Relaxed structures: TaWGe4

Films of TaWGe4 with (100) faces were cut to different thicknesses. Each has the bulk's composition, and bare surfaces. Indices refer to the conventional cell of the ordered crystal (Cmmm). On the tetragonal axes of the simpler crystal in which Ta and W aren't told apart, (100) is of the type {110}. The in-plane lattice was held at the bulk's, and all atoms relaxed.

The (100) surface of TaWGe4 (Cmmm), 4.7 Å film, relaxed in PBEsol (GPAW):
12
Lattice="4.7172 0 0 0 8.3027 0 0 0 15.3585" pbc="T T F"
Ge 2.359 2.593 6.226
Ge 2.359 5.709 6.226
Ge 0 1.416 6.405
Ge 0 6.887 6.405
Ta 0 4.151 6.716
W 2.359 0 7.023
W 2.359 4.151 8.336
Ta 0 0 8.643
Ge 0 2.735 8.954
Ge 0 5.567 8.954
Ge 2.359 1.558 9.133
Ge 2.359 6.745 9.133

The (100) surface of TaWGe4 (Cmmm), 7.1 Å film, relaxed in PBEsol (GPAW):
18
Lattice="4.7172 0 0 0 8.3027 0 0 0 17.717" pbc="T T F"
Ge 0 1.29 6.338
Ge 0 7.012 6.338
Ge 2.359 2.804 6.444
Ge 2.359 5.498 6.444
Ta 0 4.151 6.608
W 2.359 0 6.742
Ta 0 0 8.859
Ge 2.359 1.406 8.859
Ge 0 2.781 8.859
W 2.359 4.151 8.859
Ge 0 5.521 8.859
Ge 2.359 6.896 8.859
W 2.359 0 10.975
Ta 0 4.151 11.109
Ge 2.359 2.804 11.274
Ge 2.359 5.498 11.274
Ge 0 1.29 11.379
Ge 0 7.012 11.379

The (100) surface of TaWGe4 (Cmmm), 9.4 Å film, relaxed in PBEsol (GPAW):
24
Lattice="4.7172 0 0 0 8.3027 0 0 0 20.0756" pbc="T T F"
Ge 0 1.284 6.351
Ge 0 7.019 6.351
Ge 2.359 2.806 6.451
Ta 0 4.151 6.527
Ge 2.359 5.497 6.451
W 2.359 0 6.726
Ge 0 2.79 8.79
Ge 0 5.513 8.79
Ta 0 0 8.879
Ge 2.359 1.386 8.858
W 2.359 4.151 8.926
Ge 2.359 6.916 8.858
W 2.359 0 11.149
Ge 2.359 2.765 11.217
Ta 0 4.151 11.196
Ge 2.359 5.538 11.217
Ge 0 1.362 11.286
Ge 0 6.941 11.286
W 2.359 4.151 13.35
Ta 0 0 13.548
Ge 2.359 1.345 13.625
Ge 2.359 6.957 13.625
Ge 0 2.867 13.724
Ge 0 5.435 13.724
